In4Al3GaSb8 (I-4m2)

This crystal was modelled from TlAlSb2 (P-4m2; itself made from InAlSb2 by substitution) by replacing Tl by In, then replacing 25% of the Al by Ga in an ordered pattern.

Method
Structure relaxed by PBEsol in the program VASP. Relaxed separately: the machine-learned potential PET-MAD-S 1.6+D3(BJ).

Computing times, on virtual CPUs of a shared server
Method | k-points | One run
PBEsol (VASP) | 4×4×4 | 3.8 min on 2 CPUs
PET-MAD-S 1.6+D3(BJ) | n/a | under 1 s on 1 CPU
One run is the wall time to compute the 16-atom cell from scratch, at fixed geometry with those k-points, plus any analysis of its bands, orbitals and charges, which differs between methods.

Structure
Tetragonal, I-4m2 (No. 119), with a = 8.951 Å, c = 12.680 Å
Ga 2a (0, 0, 0)
Al 2b (0, 0, 1/2), 4f (1/2, 0, 0.0000)
Sb 8i (0, 0.249, 0.1168), 8i (0.250, 0, 0.3831)
In 8h (0.250, 0.250, 1/4)

Al has 4 Sb at 2.68 to 2.69 Å; In has 4 Sb at 2.80 Å; Ga has 4 Sb at 2.68 Å.

Properties
Property | PBEsol | PET-MAD-S 1.6+D3(BJ)
Band gap (eV) | 0.11 | n/a
Formation energy (eV/atom) | −0.084 | −0.199
Volume per atom (Å³) | 31.75 | 31.55
Bulk modulus (GPa) | n/a | 47

The PBEsol gap is so narrow that the bands may be crossed or inverted.

Stability
At 0 K, PET-MAD-S 1.6+D3(BJ) finds no imaginary vibration at the zone centre.